Relaxed structures: RuTiS4

Hydrostatic pressure was applied to RuTiS4. The atoms and the lattice relaxed at each pressure.

RuTiS4 (Cmmm), unstable to distortion according to a learned potential, relaxed in PBE (CP2K):
{"group": "Cmmm", "cell": {"a": 7.937, "b": 7.99, "c": 3.531}, "sites": [["Ru", "2c", 0, 0.5, 0.5], ["S", "4g", 0.1912, 0.5, 0], ["S", "4j", 0, 0.2004, 0.5], ["Ti", "2a", 0, 0, 0]]}

RuTiS4 (Cmmm), at 2.5 GPa, relaxed in PBEsol (VASP):
{"group": "Cmmm", "cell": {"a": 7.779, "b": 7.829, "c": 3.463}, "sites": [["Ru", "2c", 0, 0.5, 0.5], ["S", "4g", 0.1928, 0.5, 0], ["S", "4j", 0, 0.2026, 0.5], ["Ti", "2a", 0, 0, 0]]}

RuTiS4 (Cmmm), at 5 GPa, relaxed in PBEsol (VASP):
{"group": "Cmmm", "cell": {"a": 7.731, "b": 7.78, "c": 3.442}, "sites": [["Ru", "2c", 0, 0.5, 0.5], ["S", "4g", 0.1938, 0.5, 0], ["S", "4j", 0, 0.203, 0.5], ["Ti", "2a", 0, 0, 0]]}

RuTiS4 (Cmmm), at 5 GPa, relaxed in PBE (CP2K):
{"group": "Cmmm", "cell": {"a": 7.815, "b": 7.87, "c": 3.49}, "sites": [["Ru", "2c", 0, 0.5, 0.5], ["S", "4g", 0.1933, 0.5, 0], ["S", "4j", 0, 0.2014, 0.5], ["Ti", "2a", 0, 0, 0]]}

RuTiS4 (Cmmm), at 7.5 GPa, relaxed in PBEsol (VASP):
{"group": "Cmmm", "cell": {"a": 7.688, "b": 7.736, "c": 3.422}, "sites": [["Ru", "2c", 0, 0.5, 0.5], ["S", "4g", 0.1947, 0.5, 0], ["S", "4j", 0, 0.2033, 0.5], ["Ti", "2a", 0, 0, 0]]}

RuTiS4 (Cmmm), at 7.5 GPa, relaxed in PBE (CP2K):
{"group": "Cmmm", "cell": {"a": 7.766, "b": 7.82, "c": 3.471}, "sites": [["Ru", "2c", 0, 0.5, 0.5], ["S", "4g", 0.1942, 0.5, 0], ["S", "4j", 0, 0.2019, 0.5], ["Ti", "2a", 0, 0, 0]]}

RuTiS4 (Cmmm), at 10 GPa, relaxed in PBEsol (VASP):
{"group": "Cmmm", "cell": {"a": 7.65, "b": 7.695, "c": 3.402}, "sites": [["Ru", "2c", 0, 0.5, 0.5], ["S", "4g", 0.1956, 0.5, 0], ["S", "4j", 0, 0.2036, 0.5], ["Ti", "2a", 0, 0, 0]]}

RuTiS4 (Cmmm), at 10 GPa, relaxed in PBE (CP2K):
{"group": "Cmmm", "cell": {"a": 7.722, "b": 7.775, "c": 3.452}, "sites": [["Ru", "2c", 0, 0.5, 0.5], ["S", "4g", 0.195, 0.5, 0], ["S", "4j", 0, 0.2022, 0.5], ["Ti", "2a", 0, 0, 0]]}
